Computed properties of TaWMo2 (P4/mmm)

This crystal was derived from TiWMo2 (P4/mmm; itself made from Mo by substitution) by replacing Ti by Ta.

The DFT code relaxed the cell in PBEsol, with the DFT code's soft PAW datasets, plane waves to 420 eV, Gaussian smearing of 0.1 eV. A copy was also relaxed with the machine-learned potential MACE-MPA-0.

Computing times, on virtual CPUs of a shared Intel Xeon (Granite Rapids) server
Method | k-points | One run
PBEsol | 8×8×11 | 24 s on 1 CPU
r2SCAN | 8×8×11 | 78 s on 1 CPU
MACE-MPA-0 | n/a | under 1 s on 1 CPU
One run is the wall time to compute the 4-atom cell from scratch, at fixed geometry with those k-points, plus any analysis of its bands, orbitals and charges, which differs between methods.

The plasma energy is the unscreened one, from the bands' slopes on the Fermi surface, which was sampled on a fine grid of its own, and not on the k-mesh. It is not the plasmon's energy, which is shifted by transitions between bands. Among metals that have been measured, Drude fits to optical data mostly come within 10% of such values for simple and noble metals. They are up to about 40% lower for transition metals and their compounds, and lower still for strongly correlated ones. The mean over directions is a root mean square. Spin-orbit coupling can matter with Ta and W: in tests on metals with 5d elements, it lowered the plasma energy by 5% typically and 17% at most. The resistivity is only the part that phonons cause in a perfect, ordered crystal, by the Boltzmann equation with harmonic phonons and no thermal expansion. In tests, half of 39 compounds measured 1.2 to 2 times PBEsol's, in part from their defects. A third measured more, carbides often several times as much, and a few somewhat less. Spin-orbit coupling is left out, and can matter with Ta or W: in tests with Ta, W, Re, Ir and Pt, leaving it out put the resistivity 4 to 36% low. The mean over directions is the inverse of the mean conductivity, and is near a polycrystal's value.

The crystal is tetragonal (P4/mmm). Its primitive cell in POSCAR format:
TaWMo2
1.0
4.4785 0 0
0 4.4785 0
0 0 3.1692
Ta Mo W
1 2 1
Direct
0 0 0
0 0.5 0.5
0.5 0 0.5
0.5 0.5 0

Method | Formation energy (eV/atom) | Volume per atom (Å³) | Resistivity from phonons at 300 K (mean over directions), in μΩ cm | Drude plasma energy (mean over directions), in eV
PBEsol | −0.133 | 15.89 | 4.11 | 7.32
MACE-MPA-0 | −0.130 | 16.39 | n/a | n/a

It has no band gap in PBEsol.

At 0 K, PBEsol finds no imaginary vibration in a supercell of 108 atoms.